Relaxed structures: MgCdZn2O4

A uniaxial stress strained MgCdZn2O4 along [11-20]. Positive strain is tensile. The atoms and the rest of the lattice relaxed, so that the only stress is the imposed one.

MgCdZn2O4 (P3m1), +0.75% uniaxial strain along [11-20], relaxed in PBEsol (VASP):
{"group": "Cm", "cell": {"a": 5.725, "b": 3.341, "c": 10.795, "beta": 90.03}, "sites": [["Cd", "2a", 0.4989, 0.5, 0.2443], ["Mg", "2a", 0.4995, 0.5, 0.7522], ["O", "2a", 0.3345, 0, 0.8031], ["O", "2a", 0.3346, 0, 0.3331], ["O", "2a", 0.4986, 0.5, 0.5693], ["O", "2a", 0.4993, 0.5, 0.039], ["Zn", "2a", 0.3335, 0, 0.5138], ["Zn", "2a", 0.3343, 0, 0.9853]]}

MgCdZn2O4 (P3m1), +1.5% uniaxial strain along [11-20], relaxed in PBEsol (VASP):
{"group": "Cm", "cell": {"a": 5.706, "b": 3.366, "c": 10.77, "beta": 90.06}, "sites": [["Cd", "2a", 0.4977, 0.5, 0.2446], ["Mg", "2a", 0.4992, 0.5, 0.7525], ["O", "2a", 0.3357, 0, 0.8028], ["O", "2a", 0.3358, 0, 0.3328], ["O", "2a", 0.4973, 0.5, 0.569], ["O", "2a", 0.4987, 0.5, 0.0386], ["Zn", "2a", 0.3337, 0, 0.5141], ["Zn", "2a", 0.3352, 0, 0.9855]]}

MgCdZn2O4 (P3m1), +2.25% uniaxial strain along [11-20], relaxed in PBEsol (VASP):
{"group": "Cm", "cell": {"a": 5.687, "b": 3.39, "c": 10.744, "beta": 90.09}, "sites": [["Cd", "2a", 0.4966, 0.5, 0.245], ["Mg", "2a", 0.4987, 0.5, 0.7527], ["O", "2a", 0.337, 0, 0.8026], ["O", "2a", 0.3371, 0, 0.3325], ["O", "2a", 0.4959, 0.5, 0.5688], ["O", "2a", 0.4979, 0.5, 0.0383], ["Zn", "2a", 0.334, 0, 0.5144], ["Zn", "2a", 0.3361, 0, 0.9858]]}

MgCdZn2O4 (P3m1), +2.25% uniaxial strain along [11-20], other dimensions held, relaxed in PBEsol (VASP):
{"group": "Cm", "cell": {"a": 5.743, "b": 3.39, "c": 10.819, "beta": 90.0}, "sites": [["Cd", "2a", 0.4975, 0.5, 0.2453], ["Mg", "2a", 0.4994, 0.5, 0.7525], ["O", "2a", 0.3356, 0, 0.3323], ["O", "2a", 0.3359, 0, 0.8029], ["O", "2a", 0.4974, 0.5, 0.5688], ["O", "2a", 0.4985, 0.5, 0.0388], ["Zn", "2a", 0.3339, 0, 0.5138], ["Zn", "2a", 0.3351, 0, 0.9856]]}
